Relaxed structures: RhCu3

In RhCu3, every Cu atom was replaced by Pd or Pt. Each began in the structure of RhCu3, and the atoms and the lattice relaxed within its symmetry.

RhCu3 (I4/mmm), relaxed in vdW-DF2 (VASP):
{"group": "I4/mmm", "cell": {"a": 3.873, "c": 7.395}, "sites": [["Cu", "2b", 0, 0, 0.5], ["Cu", "4d", 0, 0.5, 0.25], ["Rh", "2a", 0, 0, 0]]}

RhCu3 (I4/mmm), relaxed in optB88-vdW (SIESTA):
{"group": "I4/mmm", "cell": {"a": 3.746, "c": 7.177}, "sites": [["Cu", "2b", 0, 0, 0.5], ["Cu", "4d", 0, 0.5, 0.25], ["Rh", "2a", 0, 0, 0]]}

RhPd3 (I4/mmm), spin-polarized, relaxed in vdW-DF2 (VASP):
{"group": "I4/mmm", "cell": {"a": 4.036, "c": 8.189}, "sites": [["Pd", "2b", 0, 0, 0.5], ["Pd", "4d", 0, 0.5, 0.25], ["Rh", "2a", 0, 0, 0]]}

RhPd3 (I4/mmm), spin-polarized, relaxed in r2SCAN+rVV10 (VASP) (doubtful):
{"group": "I4/mmm", "cell": {"a": 3.889, "c": 7.673}, "sites": [["Pd", "2b", 0, 0, 0.5], ["Pd", "4d", 0, 0.5, 0.25], ["Rh", "2a", 0, 0, 0]]}

RhPd3 (I4/mmm), spin-polarized, relaxed in optB88-vdW (SIESTA) (doubtful):
{"group": "I4/mmm", "cell": {"a": 3.933, "c": 7.75}, "sites": [["Pd", "2b", 0, 0, 0.5], ["Pd", "4d", 0, 0.5, 0.25], ["Rh", "2a", 0, 0, 0]]}

RhPt3 (I4/mmm), relaxed in vdW-DF2 (VASP):
{"group": "I4/mmm", "cell": {"a": 4.069, "c": 8.143}, "sites": [["Pt", "2b", 0, 0, 0.5], ["Pt", "4d", 0, 0.5, 0.25], ["Rh", "2a", 0, 0, 0]]}

RhPt3 (I4/mmm), relaxed in r2SCAN+rVV10 (VASP):
{"group": "I4/mmm", "cell": {"a": 3.899, "c": 7.805}, "sites": [["Pt", "2b", 0, 0, 0.5], ["Pt", "4d", 0, 0.5, 0.25], ["Rh", "2a", 0, 0, 0]]}

RhPt3 (I4/mmm), relaxed in optB88-vdW (SIESTA):
{"group": "I4/mmm", "cell": {"a": 3.946, "c": 7.892}, "sites": [["Pt", "2b", 0, 0, 0.5], ["Pt", "4d", 0, 0.5, 0.25], ["Rh", "2a", 0, 0, 0]]}

RhPd3 (I4/mmm), held on the lattice of RhCu3, relaxed in r2SCAN (our DFT code):
{"group": "I4/mmm", "cell": {"a": 3.683, "c": 7.163}, "sites": [["Pd", "2b", 0, 0, 0.5], ["Pd", "4d", 0, 0.5, 0.25], ["Rh", "2a", 0, 0, 0]]}

RhPd3 (I4/mmm), held on the lattice of RhCu3, relaxed in PBEsol (our DFT code):
{"group": "I4/mmm", "cell": {"a": 3.666, "c": 7.142}, "sites": [["Pd", "2b", 0, 0, 0.5], ["Pd", "4d", 0, 0.5, 0.25], ["Rh", "2a", 0, 0, 0]]}

RhPd3 (I4/mmm), held on the lattice of RhCu3, relaxed in vdW-DF2 (VASP):
{"group": "I4/mmm", "cell": {"a": 3.873, "c": 7.395}, "sites": [["Pd", "2b", 0, 0, 0.5], ["Pd", "4d", 0, 0.5, 0.25], ["Rh", "2a", 0, 0, 0]]}

RhPd3 (I4/mmm), held on the lattice of RhCu3, relaxed in r2SCAN+rVV10 (VASP):
{"group": "I4/mmm", "cell": {"a": 3.677, "c": 7.153}, "sites": [["Pd", "2b", 0, 0, 0.5], ["Pd", "4d", 0, 0.5, 0.25], ["Rh", "2a", 0, 0, 0]]}

RhPd3 (I4/mmm), held on the lattice of RhCu3, relaxed in optB88-vdW (SIESTA):
{"group": "I4/mmm", "cell": {"a": 3.745, "c": 7.179}, "sites": [["Pd", "2b", 0, 0, 0.5], ["Pd", "4d", 0, 0.5, 0.25], ["Rh", "2a", 0, 0, 0]]}
